Relaxed structures: MoGeSi

In MoGeSi, one Si atom in 9 was replaced by Al or Ga. All runs used one cell of 27 atoms, in which the atoms and the lattice relaxed.

Al substituting for Si in MoGeSi (I4mm), 1 in 9, relaxed in PBEsol:
{"group": "I4mm", "cell": {"a": 9.732, "c": 8.047}, "sites": [["Al", "2a", 0, 0, 0.3328], ["Ge", "2a", 0, 0, 0.6593], ["Ge", "8c", 0.1665, 0.1665, 0.1646], ["Ge", "8d", 0, 0.3342, 0.6661], ["Mo", "2a", 0, 0, 0.991], ["Mo", "8c", 0.1694, 0.1694, 0.5001], ["Mo", "8d", 0, 0.3339, 0.9965], ["Si", "8c", 0.1663, 0.1663, 0.8373], ["Si", "8d", 0, 0.3315, 0.3396]]}

Ga substituting for Si in MoGeSi (I4mm), 1 in 9, relaxed in PBEsol:
{"group": "I4mm", "cell": {"a": 9.736, "c": 8.047}, "sites": [["Ga", "2a", 0, 0, 0.3329], ["Ge", "2a", 0, 0, 0.6608], ["Ge", "8c", 0.1669, 0.1669, 0.1646], ["Ge", "8d", 0, 0.334, 0.6658], ["Mo", "2a", 0, 0, 0.9907], ["Mo", "8c", 0.1693, 0.1693, 0.4996], ["Mo", "8d", 0, 0.3338, 0.9967], ["Si", "8c", 0.1663, 0.1663, 0.8376], ["Si", "8d", 0, 0.3318, 0.3396]]}
